Relaxed structures: Ga5AsSb4

In Ga5AsSb4, every Ga atom was replaced by Al or In. Each began in the structure of Ga5AsSb4, and the atoms and the lattice relaxed within its symmetry.

Ga5AsSb4 (R3m), relaxed in SG4 (VASP):
{"group": "R3m", "cell": {"a": 4.256, "c": 52.069}, "sites": [["As", "3a", 0, 0, 0.6501], ["Ga", "3a", 0, 0, 0.2016], ["Ga", "3a", 0, 0, 0.3986], ["Ga", "3a", 0, 0, 0.603], ["Ga", "3a", 0, 0, 0.8001], ["Ga", "3a", 0, 0, 0.9969], ["Sb", "3a", 0, 0, 0.0478], ["Sb", "3a", 0, 0, 0.2521], ["Sb", "3a", 0, 0, 0.4492], ["Sb", "3a", 0, 0, 0.8507]]}

Ga5AsSb4 (R3m), relaxed in r2SCAN+SOC (our DFT code):
{"group": "R3m", "cell": {"a": 4.277, "c": 52.322}, "sites": [["As", "3a", 0, 0, 0.3501], ["Ga", "3a", 0, 0, 0.003], ["Ga", "3a", 0, 0, 0.1999], ["Ga", "3a", 0, 0, 0.3971], ["Ga", "3a", 0, 0, 0.6014], ["Ga", "3a", 0, 0, 0.7985], ["Sb", "3a", 0, 0, 0.1493], ["Sb", "3a", 0, 0, 0.5507], ["Sb", "3a", 0, 0, 0.7479], ["Sb", "3a", 0, 0, 0.9521]]}

Ga5AsSb4 (R3m), relaxed in HSE06 (our DFT code):
{"group": "R3m", "cell": {"a": 4.282, "c": 52.397}, "sites": [["As", "3a", 0, 0, 0.6499], ["Ga", "3a", 0, 0, 0.2014], ["Ga", "3a", 0, 0, 0.3987], ["Ga", "3a", 0, 0, 0.6028], ["Ga", "3a", 0, 0, 0.8], ["Ga", "3a", 0, 0, 0.9972], ["Sb", "3a", 0, 0, 0.048], ["Sb", "3a", 0, 0, 0.252], ["Sb", "3a", 0, 0, 0.4493], ["Sb", "3a", 0, 0, 0.8507]]}

Al5AsSb4 (R3m), relaxed in SG4 (VASP):
{"group": "R3m", "cell": {"a": 4.283, "c": 52.486}, "sites": [["Al", "3a", 0, 0, 0.0033], ["Al", "3a", 0, 0, 0.2], ["Al", "3a", 0, 0, 0.3966], ["Al", "3a", 0, 0, 0.6016], ["Al", "3a", 0, 0, 0.7983], ["As", "3a", 0, 0, 0.3497], ["Sb", "3a", 0, 0, 0.1493], ["Sb", "3a", 0, 0, 0.5509], ["Sb", "3a", 0, 0, 0.7477], ["Sb", "3a", 0, 0, 0.9526]]}

Al5AsSb4 (R3m), relaxed in r2SCAN+SOC (our DFT code):
{"group": "R3m", "cell": {"a": 4.299, "c": 52.685}, "sites": [["Al", "3a", 0, 0, 0.0031], ["Al", "3a", 0, 0, 0.2], ["Al", "3a", 0, 0, 0.3968], ["Al", "3a", 0, 0, 0.6015], ["Al", "3a", 0, 0, 0.7984], ["As", "3a", 0, 0, 0.3499], ["Sb", "3a", 0, 0, 0.1493], ["Sb", "3a", 0, 0, 0.5509], ["Sb", "3a", 0, 0, 0.7478], ["Sb", "3a", 0, 0, 0.9524]]}

In5AsSb4 (R3m), relaxed in SG4 (VASP):
{"group": "R3m", "cell": {"a": 4.548, "c": 55.655}, "sites": [["As", "3a", 0, 0, 0.6504], ["In", "3a", 0, 0, 0.2016], ["In", "3a", 0, 0, 0.3986], ["In", "3a", 0, 0, 0.603], ["In", "3a", 0, 0, 0.8], ["In", "3a", 0, 0, 0.9968], ["Sb", "3a", 0, 0, 0.0477], ["Sb", "3a", 0, 0, 0.2521], ["Sb", "3a", 0, 0, 0.4492], ["Sb", "3a", 0, 0, 0.8506]]}

In5AsSb4 (R3m), relaxed in r2SCAN+SOC (our DFT code):
{"group": "R3m", "cell": {"a": 4.575, "c": 56.002}, "sites": [["As", "3a", 0, 0, 0.3498], ["In", "3a", 0, 0, 0.003], ["In", "3a", 0, 0, 0.1999], ["In", "3a", 0, 0, 0.3971], ["In", "3a", 0, 0, 0.6014], ["In", "3a", 0, 0, 0.7985], ["Sb", "3a", 0, 0, 0.1494], ["Sb", "3a", 0, 0, 0.5508], ["Sb", "3a", 0, 0, 0.748], ["Sb", "3a", 0, 0, 0.9522]]}

In5AsSb4 (R3m), relaxed in HSE06 (our DFT code):
{"group": "R3m", "cell": {"a": 4.572, "c": 55.944}, "sites": [["As", "3a", 0, 0, 0.3498], ["In", "3a", 0, 0, 0.0028], ["In", "3a", 0, 0, 0.2], ["In", "3a", 0, 0, 0.3973], ["In", "3a", 0, 0, 0.6013], ["In", "3a", 0, 0, 0.7986], ["Sb", "3a", 0, 0, 0.1494], ["Sb", "3a", 0, 0, 0.5507], ["Sb", "3a", 0, 0, 0.748], ["Sb", "3a", 0, 0, 0.9521]]}

In5AsSb4 (R3m), held on the lattice of Ga5AsSb4, relaxed in SG4 (VASP):
{"group": "R3m", "cell": {"a": 4.256, "c": 52.068}, "sites": [["As", "3a", 0, 0, 0.6515], ["In", "3a", 0, 0, 0.2019], ["In", "3a", 0, 0, 0.3983], ["In", "3a", 0, 0, 0.6037], ["In", "3a", 0, 0, 0.8], ["In", "3a", 0, 0, 0.996], ["Sb", "3a", 0, 0, 0.047], ["Sb", "3a", 0, 0, 0.2523], ["Sb", "3a", 0, 0, 0.4488], ["Sb", "3a", 0, 0, 0.8505]]}

In5AsSb4 (R3m), held on the lattice of Ga5AsSb4, relaxed in r2SCAN+SOC (our DFT code):
{"group": "R3m", "cell": {"a": 4.277, "c": 52.322}, "sites": [["As", "3a", 0, 0, 0.6512], ["In", "3a", 0, 0, 0.2017], ["In", "3a", 0, 0, 0.3984], ["In", "3a", 0, 0, 0.6034], ["In", "3a", 0, 0, 0.8], ["In", "3a", 0, 0, 0.9963], ["Sb", "3a", 0, 0, 0.0472], ["Sb", "3a", 0, 0, 0.2522], ["Sb", "3a", 0, 0, 0.4489], ["Sb", "3a", 0, 0, 0.8506]]}

In5AsSb4 (R3m), held on the lattice of Ga5AsSb4, relaxed in HSE06 (our DFT code):
{"group": "R3m", "cell": {"a": 4.282, "c": 52.398}, "sites": [["As", "3a", 0, 0, 0.6511], ["In", "3a", 0, 0, 0.2016], ["In", "3a", 0, 0, 0.3985], ["In", "3a", 0, 0, 0.6033], ["In", "3a", 0, 0, 0.8], ["In", "3a", 0, 0, 0.9965], ["Sb", "3a", 0, 0, 0.0474], ["Sb", "3a", 0, 0, 0.2521], ["Sb", "3a", 0, 0, 0.449], ["Sb", "3a", 0, 0, 0.8505]]}
